Relaxed structures: Y4Ga2N

Films of Y4Ga2N with (001) faces were cut to different thicknesses. Each has the bulk's composition, and bare surfaces. Indices refer to the conventional cell of the ordered crystal (I4/mmm). The in-plane lattice was held at the bulk's, and all atoms relaxed.

Y4Ga2N (I4/mmm), relaxed in r2SCAN:
{"group": "I4/mmm", "cell": {"a": 4.64, "c": 15.147}, "sites": [["Ga", "4e", 0, 0, 0.3662], ["N", "2a", 0, 0, 0], ["Y", "4c", 0, 0.5, 0], ["Y", "4e", 0, 0, 0.1703]]}

The (001) surface of Y4Ga2N (I4/mmm), 7.4 Å film, relaxed in r2SCAN:
7
Lattice="4.6404 0 0 0 4.6404 0 0 0 18.0425" pbc="T T F"
Y 2.32 2.32 6.617
Ga 0 0 6.968
Y 2.32 0 9.021
Y 0 2.32 9.021
N 2.32 2.32 9.021
Ga 0 0 11.075
Y 2.32 2.32 11.425

The (001) surface of Y4Ga2N (I4/mmm), 7.4 Å film, relaxed in PBEsol:
7
Lattice="4.6128 0 0 0 4.6128 0 0 0 18.0425" pbc="T T F"
Y 2.306 2.306 6.658
Ga 0 0 6.999
Y 2.306 0 9.021
Y 0 2.306 9.021
N 2.306 2.306 9.021
Ga 0 0 11.043
Y 2.306 2.306 11.384

The (001) surface of Y4Ga2N (I4/mmm), 14.8 Å film, relaxed in r2SCAN:
14
Lattice="4.6404 0 0 0 4.6404 0 0 0 25.463" pbc="T T F"
Y 2.32 2.32 6.548
Ga 0 0 6.875
N 2.32 2.32 8.887
Y 2.32 0 8.955
Y 0 2.32 8.955
Ga 0 0 10.964
Y 2.32 2.32 11.535
Y 0 0 13.928
Ga 2.32 2.32 14.499
Y 2.32 0 16.508
Y 0 2.32 16.508
N 0 0 16.576
Ga 2.32 2.32 18.588
Y 0 0 18.915

The (001) surface of Y4Ga2N (I4/mmm), 14.8 Å film, relaxed in PBEsol:
14
Lattice="4.6128 0 0 0 4.6128 0 0 0 25.463" pbc="T T F"
Y 2.306 2.306 6.65
Ga 0 0 6.976
Y 2.306 0 9.014
Y 0 2.306 9.014
N 2.306 2.306 8.964
Ga 0 0 10.981
Y 2.306 2.306 11.543
Y 0 0 13.92
Ga 2.306 2.306 14.482
Y 2.306 0 16.449
Y 0 2.306 16.449
N 0 0 16.499
Ga 2.306 2.306 18.487
Y 0 0 18.813

The (001) surface of Y4Ga2N (I4/mmm), 22.3 Å film, relaxed in r2SCAN:
21
Lattice="4.6404 0 0 0 4.6404 0 0 0 32.8835" pbc="T T F"
Y 2.32 2.32 6.462
Ga 0 0 6.793
N 2.32 2.32 8.785
Y 2.32 0 8.869
Y 0 2.32 8.869
Ga 0 0 10.867
Y 2.32 2.32 11.456
Y 0 0 13.861
Ga 2.32 2.32 14.397
N 0 0 16.442
Y 2.32 0 16.442
Y 0 2.32 16.442
Ga 2.32 2.32 18.487
Y 0 0 19.022
Y 2.32 2.32 21.428
Ga 0 0 22.017
Y 2.32 0 24.014
Y 0 2.32 24.014
N 2.32 2.32 24.099
Ga 0 0 26.09
Y 2.32 2.32 26.422

The (001) surface of Y4Ga2N (I4/mmm), 22.3 Å film, relaxed in PBEsol:
21
Lattice="4.6128 0 0 0 4.6128 0 0 0 32.8835" pbc="T T F"
Y 2.306 2.306 6.641
Ga 0 0 6.972
N 2.306 2.306 8.943
Y 2.306 0 9.004
Y 0 2.306 9.004
Ga 0 0 10.96
Y 2.306 2.306 11.54
Y 0 0 13.919
Ga 2.306 2.306 14.455
N 0 0 16.442
Y 2.306 0 16.442
Y 0 2.306 16.442
Ga 2.306 2.306 18.429
Y 0 0 18.964
Y 2.306 2.306 21.343
Ga 0 0 21.924
Y 2.306 0 23.879
Y 0 2.306 23.879
N 2.306 2.306 23.941
Ga 0 0 25.911
Y 2.306 2.306 26.242
